Relaxed structures: MnPd

In MnPd, every Pd atom was replaced by Cu or Rh. Each began in the structure of MnPd, and the atoms and the lattice relaxed within its symmetry.

MnPd (P4/mmm), spin-polarized, relaxed in MS-PBEl (VASP):
{"group": "P4/mmm", "cell": {"a": 2.861, "c": 3.592}, "sites": [["Mn", "1a", 0, 0, 0], ["Pd", "1d", 0.5, 0.5, 0.5]]}

MnPd (P4/mmm), spin-polarized, relaxed in HISS (our DFT code):
{"group": "P4/mmm", "cell": {"a": 2.986, "c": 3.523}, "sites": [["Mn", "1a", 0, 0, 0], ["Pd", "1d", 0.5, 0.5, 0.5]]}

MnPd (P4/mmm), spin-polarized, relaxed in WC (SIESTA):
{"group": "P4/mmm", "cell": {"a": 2.802, "c": 3.595}, "sites": [["Mn", "1a", 0, 0, 0], ["Pd", "1d", 0.5, 0.5, 0.5]]}

MnCu (P4/mmm), spin-polarized, relaxed in r2SCAN (our DFT code):
{"group": "P4/mmm", "cell": {"a": 2.633, "c": 3.733}, "sites": [["Cu", "1d", 0.5, 0.5, 0.5], ["Mn", "1a", 0, 0, 0]]}

MnCu (P4/mmm), spin-polarized, relaxed in MS-PBEl (VASP):
{"group": "P4/mmm", "cell": {"a": 2.62, "c": 3.727}, "sites": [["Cu", "1d", 0.5, 0.5, 0.5], ["Mn", "1a", 0, 0, 0]]}

MnCu (P4/mmm), spin-polarized, relaxed in HISS (our DFT code):
{"group": "P4/mmm", "cell": {"a": 2.784, "c": 3.749}, "sites": [["Cu", "1d", 0.5, 0.5, 0.5], ["Mn", "1a", 0, 0, 0]]}

MnCu (P4/mmm), spin-polarized, relaxed in HSE06 (our DFT code):
{"group": "P4/mmm", "cell": {"a": 2.731, "c": 3.792}, "sites": [["Cu", "1d", 0.5, 0.5, 0.5], ["Mn", "1a", 0, 0, 0]]}

MnCu (P4/mmm), spin-polarized, relaxed in WC (SIESTA):
{"group": "P4/mmm", "cell": {"a": 2.515, "c": 3.782}, "sites": [["Cu", "1d", 0.5, 0.5, 0.5], ["Mn", "1a", 0, 0, 0]]}

MnRh (Pm-3m), spin-polarized, not the ground state, relaxed in r2SCAN (our DFT code):
{"group": "Pm-3m", "cell": {"a": 3.04}, "sites": [["Mn", "1a", 0, 0, 0], ["Rh", "1b", 0.5, 0.5, 0.5]]}

MnRh (Pm-3m), spin-polarized, not the ground state, relaxed in MS-PBEl (VASP):
{"group": "Pm-3m", "cell": {"a": 3.03}, "sites": [["Mn", "1a", 0, 0, 0], ["Rh", "1b", 0.5, 0.5, 0.5]]}

MnRh (Pm-3m), spin-polarized, not the ground state, relaxed in HSE06 (our DFT code):
{"group": "Pm-3m", "cell": {"a": 3.073}, "sites": [["Mn", "1a", 0, 0, 0], ["Rh", "1b", 0.5, 0.5, 0.5]]}

MnCu (P4/mmm), held on the lattice of MnPd, spin-polarized, relaxed in r2SCAN (our DFT code):
{"group": "P4/mmm", "cell": {"a": 2.892, "c": 3.558}, "sites": [["Cu", "1d", 0.5, 0.5, 0.5], ["Mn", "1a", 0, 0, 0]]}

MnCu (P4/mmm), held on the lattice of MnPd, spin-polarized, relaxed in MS-PBEl (VASP):
{"group": "P4/mmm", "cell": {"a": 2.861, "c": 3.592}, "sites": [["Cu", "1d", 0.5, 0.5, 0.5], ["Mn", "1a", 0, 0, 0]]}

MnCu (P4/mmm), held on the lattice of MnPd, spin-polarized, relaxed in HISS (our DFT code):
{"group": "P4/mmm", "cell": {"a": 2.986, "c": 3.522}, "sites": [["Cu", "1d", 0.5, 0.5, 0.5], ["Mn", "1a", 0, 0, 0]]}

MnCu (P4/mmm), held on the lattice of MnPd, spin-polarized, relaxed in HSE06 (our DFT code):
{"group": "P4/mmm", "cell": {"a": 2.959, "c": 3.538}, "sites": [["Cu", "1d", 0.5, 0.5, 0.5], ["Mn", "1a", 0, 0, 0]]}

MnCu (P4/mmm), held on the lattice of MnPd, spin-polarized, relaxed in WC (SIESTA):
{"group": "P4/mmm", "cell": {"a": 2.802, "c": 3.594}, "sites": [["Cu", "1d", 0.5, 0.5, 0.5], ["Mn", "1a", 0, 0, 0]]}
